Relaxed structures: Ag2Cu3NiSn2

The amount of Bi in Ag2Cu3NiSn2 was varied, by putting it in place of one Sn atom (site 1 of 2) in cells of 32 and 16 atoms. In each cell the atoms and the lattice relaxed.

Ag2Cu3NiSn2 (Amm2), relaxed in r2SCAN (VASP):
{"group": "Amm2", "cell": {"a": 4.393, "b": 5.544, "c": 10.167}, "sites": [["Ag", "4d", 0, 0.244, 0.9262], ["Cu", "2b", 0.5, 0, 0.8398], ["Cu", "4e", 0.5, 0.2326, 0.0793], ["Ni", "2a", 0, 0, 0.1658], ["Sn", "2a", 0, 0, 0.6706], ["Sn", "2b", 0.5, 0, 0.313]]}

Bi substituting for Sn (site 1 of 2) in Ag2Cu3NiSn2 (Amm2), 12.5% Bi, relaxed in PBEsol (VASP):
{"group": "Cmm2", "cell": {"a": 8.736, "b": 11.191, "c": 10.05}, "sites": [["Ag", "8f", 0.2293, 0.1311, 0.5684], ["Ag", "8f", 0.2483, 0.122, 0.0773], ["Bi", "2b", 0, 0.5, 0.6729], ["Cu", "2a", 0, 0, 0.1629], ["Cu", "2b", 0, 0.5, 0.1369], ["Cu", "4e", 0, 0.1102, 0.3922], ["Cu", "4e", 0, 0.1159, 0.9268], ["Cu", "4e", 0, 0.2486, 0.6849], ["Cu", "4e", 0, 0.3253, 0.4451], ["Cu", "4e", 0, 0.381, 0.9179], ["Ni", "4c", 0.25, 0.25, 0.3292], ["Ni", "4d", 0.2487, 0, 0.8414], ["Sn", "2a", 0, 0, 0.6947], ["Sn", "4c", 0.25, 0.25, 0.8324], ["Sn", "4d", 0.2217, 0.5, 0.3321], ["Sn", "4e", 0, 0.254, 0.1847]]}

Bi substituting for Sn (site 1 of 2) in Ag2Cu3NiSn2 (Amm2), 12.5% Bi, relaxed in r2SCAN (VASP):
{"group": "Cmm2", "cell": {"a": 8.765, "b": 11.275, "c": 10.206}, "sites": [["Ag", "8f", 0.2243, 0.1316, 0.5661], ["Ag", "8f", 0.2485, 0.122, 0.0768], ["Bi", "2b", 0, 0.5, 0.6728], ["Cu", "2a", 0, 0, 0.1602], ["Cu", "2b", 0, 0.5, 0.1383], ["Cu", "4e", 0, 0.1092, 0.3847], ["Cu", "4e", 0, 0.1154, 0.9281], ["Cu", "4e", 0, 0.2497, 0.6894], ["Cu", "4e", 0, 0.3199, 0.4489], ["Cu", "4e", 0, 0.3834, 0.9171], ["Ni", "4c", 0.25, 0.25, 0.3288], ["Ni", "4d", 0.2498, 0, 0.8426], ["Sn", "2a", 0, 0, 0.6998], ["Sn", "4c", 0.25, 0.25, 0.8332], ["Sn", "4d", 0.2227, 0.5, 0.3317], ["Sn", "4e", 0, 0.2556, 0.1857]]}

Bi substituting for Sn (site 1 of 2) in Ag2Cu3NiSn2 (Amm2), 25% Bi, relaxed in PBEsol (VASP):
16
Lattice="0 -5.5377 0 4.4196 -2.7689 5.0718 -4.4196 -2.7689 5.0718" pbc="T T T"
Ni -0.07 -5.538 1.628
Sn 0.091 -2.769 1.733
Bi 2.21 -5.538 3.121
Sn -2.21 -5.538 3.198
Cu -2.21 -2.769 3.285
Cu 2.21 -2.769 3.814
Ag -0.029 -6.962 4.32
Ag -0.029 -4.114 4.32
Cu -2.21 -7.027 5.734
Cu -2.21 -4.048 5.734
Cu 2.21 -6.931 5.987
Cu 2.21 -4.144 5.987
Ni 0.07 -8.307 6.7
Sn -0.091 -5.538 6.805
Ag 0.029 -9.73 9.391
Ag 0.029 -6.883 9.391

Bi substituting for Sn (site 1 of 2) in Ag2Cu3NiSn2 (Amm2), 25% Bi, relaxed in r2SCAN (VASP):
16
Lattice="0 -5.5805 0 4.4421 -2.7903 5.1377 -4.4421 -2.7903 5.1377" pbc="T T T"
Ni -0.067 -5.581 1.647
Sn 0.084 -2.79 1.747
Bi 2.221 -5.581 3.139
Sn -2.221 -5.581 3.237
Cu -2.221 -2.79 3.311
Cu 2.221 -2.79 3.902
Ag -0.027 -7.018 4.377
Ag -0.027 -4.143 4.377
Cu -2.221 -7.09 5.797
Cu -2.221 -4.071 5.797
Cu 2.221 -6.995 6.087
Cu 2.221 -4.166 6.087
Ni 0.067 -8.371 6.784
Sn -0.084 -5.581 6.885
Ag 0.027 -9.808 9.515
Ag 0.027 -6.933 9.515
